Crystal record: LaPbGe (P-6m2)

LaPbGe was modelled from NdGaGe (P-6m2; itself made from NdAlSi by substitution) by replacing Nd by La, then replacing Ga by Pb.

GPAW relaxed the cell in PBE, with GPAW's PBE PAW data sets, plane waves to 550 eV, Gaussian smearing of 0.1 eV. That geometry also served for LAK (VASP). A copy was also relaxed with the machine-learned potential PET-OMat-S.

Computing times, on virtual CPUs of a shared server
Method | k-points | One run
PBE (GPAW) | 9×9×8 | 64 s on 2 CPUs
LAK (VASP) | 9×9×8 | not given
PET-OMat-S | n/a | under 1 s on 1 CPU
One run is the wall time to compute the 3-atom cell from scratch, at fixed geometry with those k-points, plus any analysis of its bands, orbitals and charges, which differs between methods.

A machine-learned potential finds that this structure, once disturbed, distorts and gains at least 35 meV per atom. The density of states is a broadened average over interpolated bands, and can be 20% or more from the value at the Fermi level itself. The Fermi velocity is from interpolated bands, which at times puts it 10 to 20% too low.

The crystal is hexagonal (P-6m2). Its primitive cell in extended XYZ format, in Å:
3
Lattice="4.8748 0 0 -2.4374 4.2217 0 0 0 4.2413" pbc="T T T"
Pb 2.437 1.407 2.121
Ge 0 2.814 2.121
La 0 0 0

Property | PBE | PET-OMat-S | LAK
Formation energy (eV/atom) | −0.427 | −0.433 | n/a
Volume per atom (Å³) | 29.10 | 29.18 | n/a
Density of states at E_F (states/eV per atom) | 0.62 | n/a | 0.56
Mean Fermi velocity (10⁵ m/s) | 5.3 | n/a | 5.8

It has no band gap in PBE.

At 0 K, PET-OMat-S finds it unstable against strain.